Computed properties of ZnLaRu2Ge2 (P4mm)

This crystal was modelled from MgLaRu2Ge2 (P4mm) by replacing Mg by Zn.

Method
Our DFT code relaxed the cell in r2SCAN, with our DFT code's soft PAW datasets, plane waves to 500 eV, Gaussian smearing of 0.1 eV. A copy was also relaxed with the hybrid HSE06 (our DFT code).

Computing times, on virtual CPUs of a shared AMD EPYC server
Method | k-points | One run
r2SCAN (our DFT code) | 9×9×6 | 49 s on 1 CPU
r2SCAN+rVV10 (VASP) | 9×9×6 | not given
HSE06 (our DFT code) | 7×7×5 | 48 s on 4 CPUs
PBEsol+DMFT (w2dynamics) | 10×10×6 | not given
One run is the wall time to compute the 6-atom cell from scratch, at fixed geometry with those k-points, plus any analysis of its bands, orbitals and charges, which differs between methods. DMFT's k-points and times are for primitive cells, which can have fewer atoms, and one run covers its bands and all the iterations of its loop.

The plasma energy is the unscreened one, from the bands' slopes on the Fermi surface, which was sampled on a fine grid of its own, and not on the k-mesh. It is not the plasmon's energy, which is shifted by transitions between bands. Among metals that have been measured, Drude fits to optical data mostly come within 10% of such values for simple and noble metals. They are up to about 40% lower for transition metals and their compounds, and lower still for strongly correlated ones. The mean over directions is a root mean square. The product ρλ of resistivity and mean free path follows from the Fermi surface alone, which was sampled on a fine grid of its own, and not on the k-mesh. It assumes one mean free path λ for all electrons, and gives neither ρ nor λ by itself. The smaller it is, the less resistivity a thin film's or wire's surfaces add. As a guide to real films it is rough: among metals that have been measured, fits to resistivity against thickness match it for some, and are larger for most, at times tenfold. The mean over directions is a harmonic one. HSE06 tends to make a metal's bands too wide and its moments too large, so a GGA is often nearer to measurement.

Structure
The crystal is tetragonal (P4mm). Its primitive cell in fractional coordinates:
a, b, c = 4.281, 4.281, 6.346 Å; α, β, γ = 90°, 90°, 90°
Zn 0.5 0.5 0.3801
Ge 0 0 0.4756
Ge 0.5 0.5 0.8606
Ru 0.5 0 0.6536
Ru 0 0.5 0.6536
La 0 0 0.009

Properties
Formation energy (eV/atom): r2SCAN gives −0.463, HSE06 gives −0.570
Volume per atom (Å³): r2SCAN gives 19.39, HSE06 gives 19.23
Drude plasma energy (mean over directions), in eV: r2SCAN gives 2.94
Resistivity times mean free path, ρλ (mean over directions), in 10⁻¹⁶ Ω m²: r2SCAN gives 24.7

It has no band gap in r2SCAN. It has none in HSE06 either. Dynamical mean-field theory (PBEsol+DMFT in w2dynamics; U = 4.7 eV and J = 0.62 eV on Ru d; no 4f states) describes the paramagnet at 600 K. Such results depend on U and J. The paramagnet is a Fermi liquid. It has a mass enhancement of 1.1 and no large unscreened d moment.

Stability
At 0 K, PBEsol in our DFT code finds an imaginary vibration in a supercell of 108 atoms, which may only come from too few k-points.